Relaxed structures: CaFeO2Cl

Films of CaFeO2Cl with (100) faces were cut to different thicknesses. Each has the bulk's composition, and bare surfaces. The in-plane lattice was held at the bulk's, and all atoms relaxed.

CaFeO2Cl (C2/m), spin-polarized, not the ground state, relaxed in PBEsol:
{"group": "C2/m", "cell": {"a": 9.655, "b": 3.791, "c": 8.74, "beta": 103.47}, "sites": [["Ca", "4i", 0.1041, 0, 0.2915], ["Cl", "4i", 0.1652, 0, 0.6231], ["Fe", "4i", 0.1424, 0.5, 0.0152], ["O", "4i", 0.0228, 0.5, 0.1611], ["O", "4i", 0.1781, 0, 0.0475]]}

The (100) surface of CaFeO2Cl (C2/m), 4.7 Å film, spin-polarized, not the ground state, relaxed in r2SCAN:
10
Lattice="8.7392 0 0 0 3.8222 0 0 0 17.2687" pbc="T T F"
O 7.197 1.911 6.719
Ca 6.291 0 7.403
Cl 3.575 0 7.623
Fe 8.51 1.911 7.905
O 8.624 0 8.087
O 1.231 1.911 9.182
Fe 1.345 0 9.364
Cl 6.28 1.911 9.646
Ca 3.564 1.911 9.866
O 2.659 0 10.55

The (100) surface of CaFeO2Cl (C2/m), 4.7 Å film, spin-polarized, not the ground state, relaxed in PBEsol:
10
Lattice="8.7546 0 0 0 3.7887 0 0 0 17.2687" pbc="T T F"
O 7.258 1.894 6.766
Ca 6.347 0 7.548
Cl 3.68 0 7.58
Fe 8.614 1.894 7.842
O 8.666 0 8.079
O 1.207 1.894 9.19
Fe 1.259 0 9.427
Ca 3.525 1.894 9.721
Cl 6.193 1.894 9.689
O 2.614 0 10.503

The (100) surface of CaFeO2Cl (C2/m), 9.4 Å film, spin-polarized, not the ground state, relaxed in r2SCAN:
20
Lattice="8.7392 0 0 0 3.8222 0 0 0 21.9548" pbc="T T F"
O 7.335 1.911 6.539
Ca 6.379 0 7.307
Fe 8.714 1.911 7.585
Cl 3.684 0 7.726
O 8.639 0 7.873
O 1.154 1.911 9.064
Cl 6.21 1.911 9.499
Fe 0.8 0 9.627
Ca 3.433 1.911 9.826
O 2.447 0 10.734
O 8.524 0 11.221
Ca 7.538 1.911 12.129
Fe 1.432 0 12.328
Cl 4.762 1.911 12.456
O 1.078 1.911 12.891
O 2.332 0 14.082
Cl 7.287 0 14.229
Fe 2.258 1.911 14.37
Ca 4.592 0 14.648
O 3.637 1.911 15.416

The (100) surface of CaFeO2Cl (C2/m), 9.4 Å film, spin-polarized, not the ground state, relaxed in PBEsol:
20
Lattice="8.7546 0 0 0 3.7887 0 0 0 21.9548" pbc="T T F"
O 7.311 1.894 6.596
Ca 6.376 0 7.388
Fe 8.71 1.894 7.621
Cl 3.709 0 7.758
O 8.656 0 7.885
O 1.174 1.894 9.052
Cl 6.214 1.894 9.523
Fe 0.816 0 9.635
Ca 3.423 1.894 9.831
O 2.453 0 10.737
O 8.537 0 11.218
Ca 7.567 1.894 12.124
Fe 1.42 0 12.32
Cl 4.776 1.894 12.432
O 1.062 1.894 12.903
O 2.334 0 14.07
Cl 7.281 0 14.197
Fe 2.28 1.894 14.334
Ca 4.615 0 14.567
O 3.679 1.894 15.358

The (100) surface of CaFeO2Cl (C2/m), 14.1 Å film, spin-polarized, not the ground state, relaxed in r2SCAN:
30
Lattice="8.7392 0 0 0 3.8222 0 0 0 26.6409" pbc="T T F"
O 7.263 1.911 6.456
Ca 6.321 0 7.216
Fe 8.655 1.911 7.486
Cl 3.634 0 7.61
O 8.581 0 7.771
O 1.119 1.911 8.942
Cl 6.129 1.911 9.437
Fe 0.776 0 9.512
Ca 3.381 1.911 9.719
O 2.434 0 10.612
O 8.487 0 11.077
Ca 7.518 1.911 11.956
Fe 1.436 0 12.218
Cl 4.716 1.911 12.531
O 1.018 1.911 12.678
O 2.33 0 13.963
Cl 7.371 0 14.11
Fe 1.912 1.911 14.423
Ca 4.57 0 14.685
O 3.6 1.911 15.564
O 0.914 1.911 16.029
Ca 8.706 0 16.922
Fe 2.572 1.911 17.129
Cl 5.958 0 17.204
O 2.229 0 17.699
O 3.506 1.911 18.869
Cl 8.453 1.911 19.031
Fe 3.432 0 19.154
Ca 5.767 1.911 19.425
O 4.824 0 20.184

The (100) surface of CaFeO2Cl (C2/m), 14.1 Å film, spin-polarized, not the ground state, relaxed in PBEsol:
30
Lattice="8.7546 0 0 0 3.7887 0 0 0 26.6409" pbc="T T F"
O 7.347 1.894 6.677
Ca 6.4 0 7.434
Fe 8.724 1.894 7.733
Cl 3.729 0 7.793
O 8.683 0 8.013
O 1.196 1.894 9.179
Fe 0.972 0 9.623
Cl 6.183 1.894 9.567
Ca 3.457 1.894 9.902
O 2.483 0 10.725
O 8.537 0 11.156
Ca 7.568 1.894 11.989
Fe 1.318 0 12.285
Cl 4.76 1.894 12.549
O 1.121 1.894 12.645
O 2.233 0 13.996
Cl 7.348 0 14.091
Fe 2.036 1.894 14.356
Ca 4.541 0 14.652
O 3.571 1.894 15.484
O 0.871 1.894 15.916
Ca 8.652 0 16.739
Fe 2.382 1.894 17.018
Cl 5.926 0 17.073
O 2.158 0 17.461
O 3.425 1.894 18.628
Cl 8.38 1.894 18.848
Fe 3.385 0 18.908
Ca 5.709 1.894 19.207
O 4.761 0 19.964

The (100) surface of CaFeO2Cl (C2/m), 18.7 Å film, spin-polarized, not the ground state, relaxed in r2SCAN:
40
Lattice="8.7392 0 0 0 3.8222 0 0 0 31.327" pbc="T T F"
O 7.221 1.911 6.353
Ca 6.276 0 7.112
Fe 8.611 1.911 7.386
Cl 3.59 0 7.504
O 8.536 0 7.672
O 1.07 1.911 8.846
Cl 6.088 1.911 9.333
Fe 0.726 0 9.414
Ca 3.338 1.911 9.614
O 2.391 0 10.504
O 8.44 0 10.984
Ca 7.478 1.911 11.858
Fe 1.401 0 12.114
Cl 4.693 1.911 12.43
O 0.976 1.911 12.572
O 2.318 0 13.841
Cl 7.314 0 14.054
Fe 1.903 1.911 14.307
Ca 4.538 0 14.607
O 3.59 1.911 15.453
O 0.874 1.911 15.874
Ca 8.665 0 16.72
Fe 2.561 1.911 17.02
Cl 5.889 0 17.273
O 2.146 0 17.486
O 3.488 1.911 18.755
Cl 8.51 1.911 18.897
Fe 3.063 0 19.213
Ca 5.725 1.911 19.468
O 4.763 0 20.343
O 2.073 0 20.823
Ca 1.126 1.911 21.713
Fe 3.738 0 21.913
Cl 7.116 1.911 21.994
O 3.394 1.911 22.481
O 4.667 0 23.655
Cl 0.874 0 23.823
Fe 4.592 1.911 23.941
Ca 6.927 0 24.215
O 5.983 1.911 24.974

The (100) surface of CaFeO2Cl (C2/m), 18.7 Å film, spin-polarized, not the ground state, relaxed in PBEsol:
40
Lattice="8.7546 0 0 0 3.7887 0 0 0 31.327" pbc="T T F"
O 7.335 1.894 6.669
Ca 6.387 0 7.422
Fe 8.709 1.894 7.73
Cl 3.716 0 7.783
O 8.669 0 8.009
O 1.177 1.894 9.183
Fe 0.957 0 9.619
Cl 6.17 1.894 9.559
Ca 3.446 1.894 9.893
O 2.475 0 10.717
O 8.521 0 11.159
Ca 7.556 1.894 11.982
Fe 1.31 0 12.271
Cl 4.766 1.894 12.547
O 1.105 1.894 12.642
O 2.26 0 13.961
Cl 7.326 0 14.119
Fe 2.059 1.894 14.323
Ca 4.551 0 14.674
O 3.587 1.894 15.458
O 0.885 1.894 15.869
Ca 8.675 0 16.653
Fe 2.413 1.894 17.004
Cl 5.9 0 17.208
O 2.212 0 17.366
O 3.367 1.894 18.685
Cl 8.461 1.894 18.78
Fe 3.162 0 19.056
Ca 5.67 1.894 19.345
O 4.706 0 20.168
O 1.997 0 20.61
Ca 1.026 1.894 21.434
Fe 3.515 0 21.708
Cl 7.056 1.894 21.768
O 3.295 1.894 22.144
O 4.558 0 23.318
Cl 0.756 0 23.544
Fe 4.517 1.894 23.597
Ca 6.839 0 23.905
O 5.891 1.894 24.658
